Relaxed structures: Sn3Si4Ge7

The amount of As in Sn3Si4Ge7 was varied, by putting it in place of one Ge atom (site 5 of 7) in cells of 28 and 14 atoms. In each cell the atoms and the lattice relaxed.

As substituting for Ge (site 5 of 7) in Sn3Si4Ge7 (Cm), 7.14% As, relaxed in PBEsol (GPAW) (doubtful: the k-mesh, or the interpolation on it, may be too coarse):
28
Lattice="0.0065 -8.2605 -0.0048 8.8347 -2.0723 0.0076 -3.7134 4.1387 9.3314" pbc="T T T"
Ge 7.41 -8.271 0.177
Ge 7.404 -4.134 0.172
Sn 3.19 -6.197 1.248
Sn 3.146 -2.066 1.292
Ge 1.607 -4.151 1.501
Ge 1.611 0.017 1.508
Sn 6.511 -8.255 2.679
Sn 6.502 -4.144 2.667
Ge 5.014 -2.07 3.148
Ge 4.997 -6.2 3.15
Sn 1.023 -4.113 4.073
Sn 1.004 -0.011 4.072
Ge -0.466 -6.19 4.523
Ge -0.503 -2.067 4.526
Si 4.318 -6.203 5.46
Si 4.311 -2.055 5.461
Ge 3.04 -4.132 5.776
Ge 3.021 0.003 5.766
Si -1.383 -2.06 6.748
Si -1.379 2.076 6.741
Ge -2.682 -4.122 7.056
Ge -2.684 0.005 7.052
Si 1.893 -4.078 7.899
Si 1.887 -0.043 7.895
Ge 0.564 -2.062 8.181
As 0.599 2.071 8.19
Si 4.996 -6.196 9.196
Si 4.983 -2.062 9.186

As substituting for Ge (site 5 of 7) in Sn3Si4Ge7 (Cm), 14.3% As, relaxed in PBEsol (GPAW) (doubtful: the k-mesh, or the interpolation on it, may be too coarse):
14
Lattice="0 -4.1913 0 -8.7557 2.0956 -0.0168 3.6692 0 -9.2578" pbc="T T T"
Ge 2.261 -2.096 -9.09
Sn -1.98 0 -7.978
Ge -3.508 -2.096 -7.809
Sn 1.359 -2.096 -6.598
Ge -0.108 0 -6.131
Sn -4.066 -2.096 -5.232
Ge -5.534 0 -4.781
Si -0.817 0 -3.83
Ge -2.047 -2.096 -3.546
Si -6.478 0 -2.585
Ge -7.713 -2.096 -2.274
Si -3.218 -2.096 -1.435
As -4.496 0 -1.152
Si -0.177 0 -0.164
